Relaxed structures: PtSn4

Biaxial strain was applied to PtSn4 in the (001) plane. Positive strain is tensile. The atoms and the rest of the lattice relaxed, so that the only stress is the imposed one.

PtSn4 (Ccce), relaxed in rev-vdW-DF2 (VASP):
{"group": "Ccce", "origin": 2, "cell": {"a": 6.492, "b": 11.496, "c": 6.483}, "sites": [["Pt", "4a", 0, 0.25, 0.25], ["Sn", "16i", 0.1652, 0.1243, 0.5838]]}

PtSn4 (Ccce), relaxed in rSCAN (VASP):
{"group": "Ccce", "origin": 2, "cell": {"a": 6.476, "b": 11.446, "c": 6.471}, "sites": [["Pt", "4a", 0, 0.25, 0.25], ["Sn", "16i", 0.166, 0.1248, 0.586]]}

PtSn4 (Ccce), +0.5% biaxial strain in the (001) plane, relaxed in r2SCAN (VASP):
{"group": "Ccce", "origin": 2, "cell": {"a": 6.496, "b": 11.523, "c": 6.439}, "sites": [["Pt", "4a", 0, 0.25, 0.25], ["Sn", "16i", 0.1675, 0.1243, 0.5853]]}

PtSn4 (Ccce), +0.5% biaxial strain in the (001) plane, relaxed in PBEsol (GPAW):
{"group": "Ccce", "origin": 2, "cell": {"a": 6.447, "b": 11.398, "c": 6.383}, "sites": [["Pt", "4a", 0, 0.25, 0.25], ["Sn", "16i", 0.1659, 0.1238, 0.5842]]}

PtSn4 (Ccce), +0.5% biaxial strain in the (001) plane, relaxed in rev-vdW-DF2 (VASP):
{"group": "Ccce", "origin": 2, "cell": {"a": 6.524, "b": 11.555, "c": 6.456}, "sites": [["Pt", "4a", 0, 0.25, 0.25], ["Sn", "16i", 0.1662, 0.1243, 0.584]]}

PtSn4 (Ccce), +1% biaxial strain in the (001) plane, relaxed in r2SCAN (VASP):
{"group": "Ccce", "origin": 2, "cell": {"a": 6.529, "b": 11.58, "c": 6.413}, "sites": [["Pt", "4a", 0, 0.25, 0.25], ["Sn", "16i", 0.1684, 0.1244, 0.5854]]}

PtSn4 (Ccce), +1% biaxial strain in the (001) plane, relaxed in rev-vdW-DF2 (VASP):
{"group": "Ccce", "origin": 2, "cell": {"a": 6.557, "b": 11.613, "c": 6.433}, "sites": [["Pt", "4a", 0, 0.25, 0.25], ["Sn", "16i", 0.1671, 0.1244, 0.5841]]}

PtSn4 (Ccce), +1.5% biaxial strain in the (001) plane, relaxed in r2SCAN (VASP):
{"group": "Ccce", "origin": 2, "cell": {"a": 6.561, "b": 11.638, "c": 6.391}, "sites": [["Pt", "4a", 0, 0.25, 0.25], ["Sn", "16i", 0.1693, 0.1244, 0.5855]]}

PtSn4 (Ccce), +1.5% biaxial strain in the (001) plane, relaxed in PBEsol (GPAW):
{"group": "Ccce", "origin": 2, "cell": {"a": 6.512, "b": 11.511, "c": 6.338}, "sites": [["Pt", "4a", 0, 0.25, 0.25], ["Sn", "16i", 0.1677, 0.1241, 0.5844]]}

PtSn4 (Ccce), +1.5% biaxial strain in the (001) plane, relaxed in rev-vdW-DF2 (VASP):
{"group": "Ccce", "origin": 2, "cell": {"a": 6.589, "b": 11.67, "c": 6.41}, "sites": [["Pt", "4a", 0, 0.25, 0.25], ["Sn", "16i", 0.168, 0.1246, 0.5842]]}

PtSn4 (Ccce), +1.5% biaxial strain in the (001) plane, relaxed in rSCAN (VASP):
{"group": "Ccce", "origin": 2, "cell": {"a": 6.573, "b": 11.628, "c": 6.402}, "sites": [["Pt", "4a", 0, 0.25, 0.25], ["Sn", "16i", 0.1691, 0.1251, 0.586]]}

PtSn4 (Ccce), +1.5% biaxial strain in the (001) plane, other dimensions held, relaxed in r2SCAN (VASP):
{"group": "Ccce", "origin": 2, "cell": {"a": 6.561, "b": 11.638, "c": 6.463}, "sites": [["Pt", "4a", 0, 0.25, 0.25], ["Sn", "16i", 0.1685, 0.1253, 0.5855]]}

PtSn4 (Ccce), +1.5% biaxial strain in the (001) plane, other dimensions held, relaxed in PBEsol (GPAW):
{"group": "Ccce", "origin": 2, "cell": {"a": 6.512, "b": 11.511, "c": 6.41}, "sites": [["Pt", "4a", 0, 0.25, 0.25], ["Sn", "16i", 0.1671, 0.1248, 0.5843]]}

PtSn4 (Ccce), +1.5% biaxial strain in the (001) plane, other dimensions held, relaxed in rev-vdW-DF2 (VASP):
{"group": "Ccce", "origin": 2, "cell": {"a": 6.589, "b": 11.67, "c": 6.482}, "sites": [["Pt", "4a", 0, 0.25, 0.25], ["Sn", "16i", 0.1674, 0.1253, 0.5841]]}
